Gd2Bi4O8ICl (I4/mmm)

Gd2Bi4O8ICl was modelled from GdBi2O4I (P4/mmm) by replacing 50% of the I by Cl in an ordered pattern.

PBEsol: plane-wave DFT (VASP), gave the structure
MACE-MPA-0: machine-learned potential, relaxed for itself

Computing times, on virtual CPUs of a shared server
Method | k-points | One run
PBEsol (VASP) | 5×5×5 | 6.3 min on 16 CPUs
MACE-MPA-0 | n/a | under 1 s on 1 CPU
One run is the wall time to compute the 16-atom cell from scratch, at fixed geometry with those k-points, plus any analysis of its bands, orbitals and charges, which differs between methods.

Spin-orbit coupling is left out of the properties listed below, though the crystal holds Bi and I. The formation energy's elemental references include the I2 molecule. PBEsol: Without U the 4f levels lie too near the Fermi level. The spins were started parallel, and another order may lie lower.

Band gap (eV): PBEsol gives 1.07
Formation energy (eV/atom): PBEsol gives −2.063, MACE-MPA-0 gives −2.124
Spin moment per atom (μB): PBEsol gives 0.88
Volume per atom (Å³): PBEsol gives 17.56, MACE-MPA-0 gives 18.47

In PBEsol the valence edge is mainly O p and Gd f; the conduction edge is mainly Bi p.

At 0 K, MACE-MPA-0 finds no imaginary vibration in a supercell of 64 atoms. Its PBEsol energy of mixing from GdBi2O4I and GdBi2O4Cl in the P4/mmm structure is +8 meV/atom.

The crystal is tetragonal (I4/mmm). Its primitive cell in extended XYZ format, in Å:
16
Lattice="-3.8954 3.8954 0 -3.8954 -3.8954 0 3.8954 0 9.256" pbc="T T T"
O -5.846 0 1.397
O -1.944 0 1.397
O -3.895 -1.951 1.397
O -3.895 1.951 1.397
O 0 1.944 7.859
O 0 -1.944 7.859
O 1.944 0 7.859
O -1.944 0 7.859
Cl 0 0 4.628
I -3.895 0 4.628
Gd 0 0 0.001
Gd 0 0 9.255
Bi -1.948 -1.948 6.759
Bi -1.948 1.948 6.759
Bi -1.948 -1.948 2.498
Bi -1.948 1.948 2.498